Cubic Ag2IrBr6 from first principles

Ag2IrBr6 was derived from K2IrBr6 (Fm-3m) by replacing K by Ag.

The geometry is from r2SCAN (our DFT code, 500 eV cutoff) under symmetry constraints. Single-point runs followed with rMGGAC (VASP). Values from PBEsol (our DFT code) and the machine-learned potential PET-OMat-S follow a separate relaxation.

Computing times, on virtual CPUs of a shared Intel Xeon server
Method | k-points | One run
r2SCAN (our DFT code) | 5×5×5 | 50 s on 1 CPU
r2SCAN (GPAW) | 5×5×5 | not given
PBEsol (our DFT code) | 5×5×5 | 26 s on 1 CPU
TPSS (Quantum ESPRESSO) | 5×5×5 | not given
rMGGAC (VASP) | 5×5×5 | not given
HSE06 (our DFT code) | 5×5×5 | 2.4 min on 4 CPUs
HSE12s (our DFT code) | 5×5×5 | 2.9 min on 4 CPUs
PET-OMat-S | n/a | under 1 s on 1 CPU
One run is the wall time to compute the 9-atom cell from scratch, at fixed geometry with those k-points, plus any analysis of its bands, orbitals and charges, which differs between methods.

A machine-learned potential finds that this structure, once disturbed, distorts and gains at least 247 meV per atom. The formation energy's elemental references include the Br2 molecule. rMGGAC is the meta-GGA MGGAC with a revised correlation, which also depends on the kinetic energy density. The density of states is a broadened average over interpolated bands, and can be 20% or more from the value at the Fermi level itself.

data_Ag2IrBr6
_symmetry_space_group_name_H-M 'Fm-3m'
_symmetry_Int_Tables_number 225
_cell_length_a 9.906
_cell_length_b 9.906
_cell_length_c 9.906
_cell_angle_alpha 90
_cell_angle_beta 90
_cell_angle_gamma 90
loop_
_atom_site_label
_atom_site_fract_x
_atom_site_fract_y
_atom_site_fract_z
Ag1 0.25 0.25 0.25
Br1 0 0 0.247
Ir1 0 0 0

Property | Method and value
Formation energy (eV/atom) | r2SCAN gives −0.285, PBEsol gives −0.149, PET-OMat-S gives −0.204
Volume per atom (Å³) | r2SCAN gives 27.00, PBEsol gives 25.67, PET-OMat-S gives 27.99
Density of states at E_F (states/eV per atom) | r2SCAN gives 0.70, PBEsol gives 0.66, rMGGAC gives 0.78
Highest phonon at Γ (cm⁻¹) | PBEsol gives 256, PET-OMat-S gives 236

It has no band gap in r2SCAN, and the states at the Fermi level are mainly Br p and Ir d. It has none in HSE06 or HSE12s either.

At 0 K, PBEsol finds it unstable, with imaginary vibration at the zone centre (down to 98i cm⁻¹).